Relaxed structures: ScInAl2N4

In ScInAl2N4, every In atom was replaced by Ga or Y. Each began in the structure of ScInAl2N4, and the atoms and the lattice relaxed within its symmetry.

ScYAl2N4 (P2/m), held on the lattice of ScInAl2N4, relaxed in PBEsol (VASP):
{"group": "P2/m", "cell": {"a": 5.247, "b": 3.058, "c": 5.324, "beta": 109.21}, "sites": [["Al", "1f", 0, 0.5, 0.5], ["Al", "1g", 0.5, 0, 0.5], ["N", "2m", 0.2509, 0, 0.7254], ["N", "2n", 0.2678, 0.5, 0.2807], ["Sc", "1e", 0.5, 0.5, 0], ["Y", "1a", 0, 0, 0]]}
